Relaxed structures: Li2NbBiO6

In Li2NbBiO6, one Bi atom in 4 was replaced by Ti or Sn. All runs used one cell of 40 atoms, in which the atoms and the lattice relaxed.

Ti substituting for Bi in Li2NbBiO6 (R-3), 1 in 4, spin-polarized, relaxed in PBE (VASP):
{"group": "R3", "cell": {"a": 10.475, "c": 14.228}, "sites": [["Bi", "9b", 0.1704, 0.8276, 0.3319], ["Li", "3a", 0, 0, 0.2137], ["Li", "3a", 0, 0, 0.7976], ["Li", "9b", 0.0059, 0.5013, 0.7065], ["Li", "9b", 0.1727, 0.3469, 0.5511], ["Nb", "3a", 0, 0, 0.4941], ["Nb", "9b", 0.1706, 0.3469, 0.8287], ["O", "9b", 0.0005, 0.8457, 0.5838], ["O", "9b", 0.0035, 0.6849, 0.7604], ["O", "9b", 0.016, 0.1673, 0.4249], ["O", "9b", 0.0194, 0.3392, 0.926], ["O", "9b", 0.0264, 0.8627, 0.9249], ["O", "9b", 0.1524, 0.4832, 0.4343], ["O", "9b", 0.156, 0.6816, 0.9247], ["O", "9b", 0.1616, 0.016, 0.0937], ["Ti", "3a", 0, 0, 0.9928]]}

Sn substituting for Bi in Li2NbBiO6 (R-3), 1 in 4, spin-polarized, relaxed in PBE (VASP):
{"group": "R-3", "cell": {"a": 10.515, "c": 14.408}, "sites": [["Bi", "9e", 0, 0.5, 0], ["Li", "6c", 0, 0, 0.2084], ["Li", "18f", 0.005, 0.5008, 0.7792], ["Nb", "3b", 0, 0, 0.5], ["Nb", "9d", 0, 0.5, 0.5], ["O", "18f", 0.0008, 0.6827, 0.7566], ["O", "18f", 0.0016, 0.1834, 0.7568], ["O", "18f", 0.0129, 0.1635, 0.4226], ["O", "18f", 0.0229, 0.8549, 0.9111], ["Sn", "3a", 0, 0, 0]]}
